Relaxed structures: K2RuBr6

One point defect at a time was put into K2RuBr6: K vacancy; Br vacancy (2-fold site); H interstitial. The perfect cell has 36 atoms. Its lattice was held, and the atoms relaxed.

K2RuBr6 (C2/m), spin-polarized, relaxed in r2SCAN:
{"group": "C2/m", "cell": {"a": 12.362, "b": 7.426, "c": 7.562, "beta": 126.66}, "sites": [["Br", "4i", 0.2463, 0, 0.2935], ["Br", "8j", 0.0283, 0.2379, 0.7953], ["K", "4i", 0.249, 0.5, 0.2548], ["Ru", "2a", 0, 0, 0]]}

A neutral K vacancy in K2RuBr6 (C2/m), 36-atom cell, spin-polarized, relaxed in r2SCAN:
35
Lattice="-4.3826 -7.4264 6.1622 4.3826 -7.4264 -6.1622 7.9769 -7.4264 5.894" pbc="T T T"
Br 4.431 -11.236 -1.882
Br 7.44 -9.453 -1.444
Br 7.444 -12.961 -1.342
Br 1.279 -13.084 -1.241
Br 1.213 -9.188 -1.242
Br 1.213 -5.665 -1.242
Ru 6.172 -11.159 -0.141
Ru 0.015 -14.853 0.014
Ru 0.003 -7.426 0.007
Br 11.081 -13.072 0.921
Br 4.945 -9.394 1.084
Br 4.939 -12.914 1.171
K 8.23 -14.853 1.508
K 1.968 -11.151 1.527
K 1.968 -3.702 1.527
Br 7.946 -11.135 1.614
Br 1.68 -14.853 1.788
Br 1.745 -7.426 1.77
Br 6.286 -7.426 4.08
Br 6.187 -14.853 4.172
Br 0.048 -11.043 4.28
K 6.016 -18.578 4.353
K 6.016 -11.128 4.353
K -0.155 -7.426 4.551
Br 3.057 -12.827 4.718
Br 3.062 -9.318 4.821
Br -3.103 -9.195 4.921
Ru 1.79 -11.12 6.021
Br 6.698 -9.207 7.083
Br 6.713 -16.61 7.168
Br 6.713 -13.095 7.168
Br 0.562 -12.885 7.246
Br 0.556 -9.365 7.333
K 3.697 -14.853 7.39
Br 3.564 -11.144 7.776

A neutral K vacancy in K2RuBr6 (C2/m), 36-atom cell, spin-polarized, relaxed in PBEsol:
35
Lattice="-4.274 -7.1804 5.9374 4.274 -7.1804 -5.9374 8.0757 -7.1804 5.8899" pbc="T T T"
Br 4.361 -10.785 -1.706
Br 1.226 -12.622 -1.253
Br 7.358 -12.518 -1.283
Br 1.189 -8.927 -1.285
Br 1.189 -5.434 -1.285
Ru 0.02 -14.361 0.046
Ru 6.146 -10.738 -0.034
Ru 0.033 -7.18 -0.022
Br 11.14 -12.602 1.201
Br 4.965 -12.498 1.265
Br 4.984 -9.015 1.25
Br 4.984 -5.346 1.25
K 8.232 -14.361 1.502
K 2.015 -10.76 1.509
K 2.015 -3.601 1.509
Br 1.763 -14.361 1.738
Br 7.968 -10.763 1.654
Br 1.806 -7.18 1.685
Br 6.272 -14.361 4.204
Br 0.087 -10.756 4.231
Br 6.32 -7.18 4.189
K 6.055 -17.958 4.382
K 6.055 -10.763 4.382
K -0.097 -7.18 4.428
Br 3.104 -16.227 4.612
Br 3.104 -12.494 4.612
Br 3.084 -9.023 4.654
Br -3.048 -8.919 4.685
Ru 1.872 -10.803 5.903
Br 6.866 -8.939 7.139
Br 6.886 -16.094 7.166
Br 6.886 -12.628 7.166
Br 0.691 -9.043 7.203
K 3.905 -14.361 7.36
Br 3.694 -10.778 7.591

A neutral Br vacancy (2-fold site) in K2RuBr6 (C2/m), 36-atom cell, spin-polarized, relaxed in r2SCAN:
35
Lattice="-4.3826 -7.4264 6.1622 4.3826 -7.4264 -6.1622 7.9769 -7.4264 5.894" pbc="T T T"
Br 4.349 -11.24 -1.824
Br 7.276 -9.378 -1.576
K 4.121 -7.426 -1.582
Br 7.456 -12.906 -1.363
Br 1.186 -9.199 -1.314
Br 1.186 -5.654 -1.314
Br 1.364 -13.14 -1.057
Ru 6.161 -11.126 -0.14
Ru 0.004 -7.426 0.016
Br 11.207 -13.134 1.044
Br 4.923 -9.342 1.11
Br 4.923 -5.511 1.11
Br 4.984 -12.89 1.214
K 8.074 -14.853 1.477
Br 7.969 -10.995 1.555
K 1.969 -10.928 1.588
K 1.969 -3.925 1.588
Br 1.827 -7.426 1.703
Br 6.245 -7.426 3.998
Br 6.129 -14.853 4.244
Br -0.034 -11.039 4.339
K 5.981 -18.391 4.359
K 5.981 -11.315 4.359
K -0.014 -7.426 4.524
Br 2.894 -12.902 4.586
Br 3.073 -9.373 4.799
Br -3.019 -9.139 5.105
Ru 7.818 -7.426 5.731
Ru 1.778 -11.153 6.022
Br 6.783 -16.623 7.214
K 3.826 -14.853 7.215
Br 6.783 -13.082 7.214
Br 6.825 -9.145 7.206
Br 0.601 -9.389 7.376
Br 3.586 -11.284 7.717

A neutral Br vacancy (2-fold site) in K2RuBr6 (C2/m), 36-atom cell, spin-polarized, relaxed in PBEsol:
35
Lattice="-4.274 -7.1804 5.9374 4.274 -7.1804 -5.9374 8.0757 -7.1804 5.8899" pbc="T T T"
Br 4.307 -10.807 -1.632
Br 7.237 -9.025 -1.436
Br 1.087 -8.929 -1.362
K 4.02 -7.18 -1.355
Br 1.087 -5.432 -1.362
Br 7.372 -12.515 -1.302
Br 1.32 -12.658 -1.097
Ru 6.182 -10.76 -0.011
Br 11.222 -12.658 1.247
Br 5.025 -12.501 1.318
Br 5.022 -9.011 1.3
Br 5.022 -5.35 1.3
K 8.103 -14.361 1.561
Br 8.047 -10.685 1.594
K 2.025 -10.565 1.562
Br 1.877 -7.18 1.569
K 2.025 -3.796 1.562
Br 6.319 -7.18 4.046
Br 6.14 -14.361 4.299
Br 0.033 -10.734 4.305
K 6.024 -17.824 4.37
K 6.024 -10.898 4.37
K 0.057 -7.18 4.362
Br 2.963 -12.516 4.501
Br 3.098 -9.026 4.635
Br -2.954 -8.883 4.841
Ru 7.933 -7.18 5.738
Ru 8.041 -14.361 5.873
Ru 1.908 -10.781 5.926
K 3.994 -14.361 7.137
Br 6.935 -16.104 7.23
Br 6.935 -12.618 7.23
Br 6.948 -8.883 7.185
Br 0.751 -9.04 7.255
Br 3.773 -10.856 7.531

A neutral H interstitial in K2RuBr6 (C2/m), 36-atom cell, spin-polarized, relaxed in r2SCAN:
37
Lattice="-4.3826 -7.4264 6.1622 4.3826 -7.4264 -6.1622 7.9769 -7.4264 5.894" pbc="T T T"
Br 4.329 -11.151 -1.976
K 4.256 -7.017 -1.588
H 3.215 -10.227 -1.539
Br 7.469 -9.548 -1.538
Br 1.512 -9.067 -1.478
Br 7.184 -13.053 -1.39
Br 1.2 -12.95 -1.099
Br 1.201 -5.528 -1.108
Ru 6.136 -11.144 -0.141
Ru 0.093 -7.485 0.005
Br 5.023 -9.233 1.008
Br 11.077 -13.257 1.143
Br 4.796 -12.767 1.205
K 8.21 -14.968 1.27
K 2.121 -3.403 1.341
Br 7.935 -11.225 1.558
K 1.977 -11.024 1.642
Br 1.832 -7.513 1.741
Br 1.76 -14.928 1.761
Br 6.352 -14.956 4.122
Br 6.248 -7.362 4.132
K 6.059 -11.437 4.325
Br 0.091 -11.084 4.347
K 5.92 -18.829 4.448
K -0.175 -7.412 4.508
Br 3.241 -9.551 4.696
Br -3.045 -9.047 4.736
Br 2.988 -13.066 4.925
Ru 1.884 -11.136 6.089
Ru -4.366 -7.442 6.154
Br 6.942 -16.86 7.007
Br 6.814 -9.372 6.956
Br 6.668 -13.364 7.25
Br 0.755 -9.2 7.216
K 3.83 -15.24 7.52
Br 0.484 -12.723 7.451
Br 3.607 -11.167 7.839

A neutral H interstitial in K2RuBr6 (C2/m), 36-atom cell, spin-polarized, relaxed in PBEsol:
37
Lattice="-4.274 -7.1804 5.9374 4.274 -7.1804 -5.9374 8.0757 -7.1804 5.8899" pbc="T T T"
Br 4.299 -10.741 -1.745
Br 1.464 -8.836 -1.502
K 4.258 -6.825 -1.496
H 3.065 -9.776 -1.356
Br 7.393 -9.12 -1.396
Br 7.144 -12.58 -1.316
Br 1.119 -12.495 -1.164
Br 1.182 -5.357 -1.149
Ru 6.142 -10.729 0
Ru 0.136 -7.275 0.018
Br 5.039 -8.893 1.189
K 8.248 -14.472 1.326
Br 4.886 -12.385 1.336
K 2.169 -3.382 1.328
Br 11.126 -12.806 1.377
Br 1.828 -14.436 1.632
Br 7.981 -10.818 1.6
K 1.986 -10.821 1.703
Br 1.912 -7.285 1.696
Br 6.437 -14.489 4.187
Br 6.24 -7.13 4.214
Br 0.097 -10.68 4.335
K 5.999 -18.102 4.37
K 6.093 -11.034 4.386
Br -3.039 -8.791 4.452
K -0.107 -7.214 4.451
Br 3.244 -9.169 4.568
Br 3.022 -12.63 4.692
Ru 8.073 -7.207 5.85
Ru 1.977 -10.772 5.96
Br 7.124 -16.372 7.014
Br 6.985 -9.12 6.979
Br 0.922 -8.906 7.192
Br 6.876 -12.91 7.27
Br 0.681 -12.39 7.318
K 3.926 -14.52 7.393
Br 3.801 -10.86 7.601
